Crystal record: SrMgNb2O6 (P4/mmm)

SrMgNb2O6 was built from SrCaTi2O6 (P4/mmm; itself made from SrTiO3 by substitution) by replacing Ti by Hf, then replacing Hf by Nb, then replacing Ca by Mg.

VASP relaxed the cell in LDA, with PBE PAW potentials (O, Mg, Sr_sv, Nb_sv), a 520 eV cutoff, Gaussian smearing of 0.1 eV. A copy was also relaxed with the machine-learned potential MACE-MPA-0.

Computing times, on virtual CPUs of a shared server
Method | k-points | One run
LDA (VASP) | 6×6×8 | 2.9 min on 1 CPU
MACE-MPA-0 | n/a | under 1 s on 1 CPU
One run is the wall time to compute the 10-atom cell from scratch, at fixed geometry with those k-points, plus any analysis of its bands, orbitals and charges, which differs between methods.

A machine-learned potential finds that this structure, once disturbed, distorts and gains at least 157 meV per atom. The density of states is a broadened average over interpolated bands, and can be 20% or more from the value at the Fermi level itself.

Property | LDA | MACE-MPA-0
Formation energy (eV/atom) | −2.911 | −2.572
Volume per atom (Å³) | 12.45 | 13.23
Density of states at E_F (states/eV per atom) | 0.31 | n/a

It has no band gap in LDA, and the states at the Fermi level are mainly Nb d.

At 0 K, MACE-MPA-0 finds it unstable, with imaginary vibration at the zone centre (down to 195i cm⁻¹).

data_SrMgNb2O6
_symmetry_space_group_name_H-M 'P4/mmm'
_symmetry_Int_Tables_number 123
_cell_length_a 5.604
_cell_length_b 5.604
_cell_length_c 3.966
_cell_angle_alpha 90
_cell_angle_beta 90
_cell_angle_gamma 90
loop_
_atom_site_label
_atom_site_fract_x
_atom_site_fract_y
_atom_site_fract_z
O1 0.2501 0.2501 0.5
O2 0 0.5 0
Mg1 0 0 0
Nb1 0 0.5 0.5
Sr1 0.5 0.5 0